Relaxed structures: SrOs2O6

Films of SrOs2O6 were cut with (11-20) or (10-11) faces. Each has the bulk's composition, and bare surfaces. Indices refer to the conventional cell of the ordered crystal (P-31m). The in-plane lattice was held at the bulk's, and all atoms relaxed.

SrOs2O6 (P-31m), relaxed in r2SCAN+D3(BJ)-ATM:
{"group": "P-31m", "cell": {"a": 5.306, "c": 5.081}, "sites": [["O", "6k", 0, 0.3814, 0.2995], ["Os", "2d", "1/3", "2/3", 0.5], ["Sr", "1a", 0, 0, 0]]}

The (11-20) surface of SrOs2O6 (P-31m), 10.6 Å film, relaxed in r2SCAN:
36
Lattice="5.1228 0 0 0 9.1947 0 0 0 22.9591" pbc="T T F"
O 2.028 2.457 6.261
O 2.028 6.738 6.261
O 3.514 0 7.497
Os 2.345 1.538 7.636
Os 2.345 7.657 7.636
O 1.189 0 7.79
O 3.752 2.315 8.655
Sr 0.211 4.597 8.654
O 3.752 6.88 8.655
O 2.745 4.597 8.842
O 1.41 2.183 9.148
O 1.41 7.012 9.148
Sr 4.937 0 9.91
Os 2.798 3.236 10.221
Os 2.798 5.958 10.221
O 4.147 4.597 10.835
O 3.347 1.507 11.093
O 3.347 7.688 11.093
O 1.776 3.09 11.866
O 1.776 6.104 11.866
O 0.976 0 12.124
Os 2.324 1.361 12.738
Os 2.324 7.834 12.738
Sr 0.186 4.597 13.049
O 3.713 2.414 13.811
O 3.713 6.78 13.811
O 2.378 0 14.118
Sr 4.912 0 14.305
O 1.371 2.282 14.304
O 1.371 6.912 14.304
O 3.934 4.597 15.169
Os 2.778 3.06 15.323
Os 2.778 6.135 15.323
O 1.608 4.597 15.462
O 3.095 2.141 16.698
O 3.095 7.054 16.698

The (11-20) surface of SrOs2O6 (P-31m), 10.6 Å film, relaxed in PBEsol:
36
Lattice="5.0929 0 0 0 9.1736 0 0 0 22.9591" pbc="T T F"
O 2.024 2.454 6.259
O 2.024 6.72 6.259
O 3.5 0 7.488
Os 2.333 1.534 7.644
Os 2.333 7.639 7.644
O 1.179 0 7.796
O 3.734 2.308 8.671
Sr 0.235 4.587 8.708
O 3.734 6.865 8.671
O 2.759 4.587 8.845
O 1.404 2.191 9.156
O 1.404 6.983 9.156
Sr 4.902 0 9.906
Os 2.788 3.23 10.225
Os 2.788 5.944 10.225
O 4.126 4.587 10.858
O 3.328 1.503 11.092
O 3.328 7.67 11.092
O 1.765 3.083 11.867
O 1.765 6.09 11.867
O 0.967 0 12.101
Os 2.305 1.357 12.734
Os 2.305 7.817 12.734
Sr 0.191 4.587 13.053
O 3.689 2.396 13.803
O 3.689 6.777 13.803
O 2.334 0 14.114
Sr 4.858 0 14.251
O 1.359 2.278 14.288
O 1.359 6.895 14.288
O 3.914 4.587 15.164
Os 2.76 3.052 15.315
Os 2.76 6.121 15.315
O 1.593 4.587 15.471
O 3.069 2.133 16.7
O 3.069 7.041 16.7

The (11-20) surface of SrOs2O6 (P-31m), 10.6 Å film, relaxed in r2SCAN+D3(BJ)-ATM:
36
Lattice="5.0806 0 0 0 9.1904 0 0 0 22.9591" pbc="T T F"
O 1.981 2.471 6.274
O 1.981 6.719 6.274
O 3.476 0 7.485
Os 2.309 1.538 7.638
Os 2.309 7.652 7.638
O 1.156 0 7.789
Sr 0.205 4.595 8.627
O 3.721 2.31 8.652
O 3.721 6.88 8.652
O 2.716 4.595 8.837
O 1.387 2.175 9.159
O 1.387 7.016 9.159
Sr 4.899 0 9.921
Os 2.775 3.234 10.22
Os 2.775 5.956 10.22
O 4.125 4.595 10.824
O 3.324 1.508 11.095
O 3.324 7.682 11.095
O 1.756 3.087 11.864
O 1.756 6.104 11.864
O 0.956 0 12.135
Os 2.306 1.361 12.739
Os 2.306 7.829 12.739
Sr 0.182 4.595 13.038
O 3.694 2.421 13.801
O 3.694 6.77 13.801
O 2.364 0 14.122
Sr 4.875 0 14.332
O 1.36 2.285 14.307
O 1.36 6.905 14.307
O 3.924 4.595 15.17
Os 2.772 3.057 15.321
Os 2.772 6.133 15.321
O 1.605 4.595 15.474
O 3.099 2.124 16.685
O 3.099 7.066 16.685

The (10-11) surface of SrOs2O6 (P-31m), 10.2 Å film, relaxed in r2SCAN:
27
Lattice="7.3773 0.0049 0 -1.9133 4.9518 0 0 0 21.9954" pbc="T T F"
O 1.428 2.728 6.359
O 6.483 0.923 6.623
O 5.452 3.234 6.783
Os -0.148 2.694 7.114
Sr 3.604 1.478 7.638
O -0.148 4.592 7.82
Os 5.337 4.865 7.971
O 3.32 4.719 8.528
O -0.075 1.807 8.74
O 5.264 4.142 9.779
O 3.119 2.297 9.905
Os 3.405 4.167 10.342
O 1.496 4.566 10.793
Sr -0.287 2.735 10.998
O 5.306 0.908 11.202
Os 3.398 1.307 11.653
O 3.684 3.177 12.09
O 1.539 1.332 12.216
O -0.499 3.662 13.255
O 3.483 0.755 13.467
Os 1.466 0.609 14.024
O 6.95 0.882 14.176
Sr 3.199 3.996 14.358
Os -0.427 2.775 14.881
O 1.35 2.24 15.212
O 0.32 4.551 15.372
O 5.375 2.746 15.637

The (10-11) surface of SrOs2O6 (P-31m), 10.2 Å film, relaxed in PBEsol:
27
Lattice="7.3478 0 0 -1.9089 4.9404 0 0 0 21.9954" pbc="T T F"
O 6.6 0.861 6.51
O 1.597 2.792 6.539
Os -0.066 2.584 7.084
O 5.425 3.082 7.137
Sr 3.531 1.402 7.723
O -0.162 4.492 7.783
Os 5.32 4.824 8.003
O 3.363 4.775 8.546
O 0.003 1.746 8.757
O 5.246 4.12 9.823
O 3.092 2.3 9.928
Os 3.4 4.159 10.367
O 1.49 4.522 10.749
Sr -0.288 2.728 10.998
O 5.282 0.933 11.247
Os 3.372 1.296 11.628
O 3.68 3.156 12.067
O 1.526 1.336 12.172
O -0.579 3.71 13.238
O 3.409 0.68 13.449
Os 1.452 0.632 13.992
O 6.933 0.964 14.212
Sr 3.241 4.054 14.272
O 1.347 2.373 14.858
Os -0.51 2.872 14.911
O 5.175 2.663 15.457
O 0.171 4.594 15.486

The (10-11) surface of SrOs2O6 (P-31m), 10.2 Å film, relaxed in r2SCAN+D3(BJ)-ATM:
27
Lattice="7.3463 -0.0057 0 -1.9124 4.9495 0 0 0 21.9954" pbc="T T F"
O 1.445 2.731 6.372
O 6.463 0.921 6.628
O 5.438 3.232 6.786
Os -0.133 2.699 7.122
Sr 3.602 1.481 7.642
O -0.136 4.594 7.829
Os 5.319 4.859 7.976
O 3.305 4.711 8.53
O -0.068 1.812 8.746
O 5.245 4.136 9.783
O 3.099 2.292 9.907
Os 3.388 4.158 10.344
O 1.48 4.556 10.792
Sr -0.29 2.732 10.998
O 5.286 0.902 11.203
Os 3.379 1.3 11.652
O 3.667 3.167 12.089
O 1.521 1.323 12.212
O -0.512 3.652 13.249
O 3.462 0.747 13.466
Os 1.448 0.6 14.02
O 6.902 0.864 14.166
Sr 3.164 3.978 14.354
Os -0.447 2.765 14.873
O 1.329 2.226 15.21
O 0.303 4.538 15.368
O 5.321 2.728 15.623
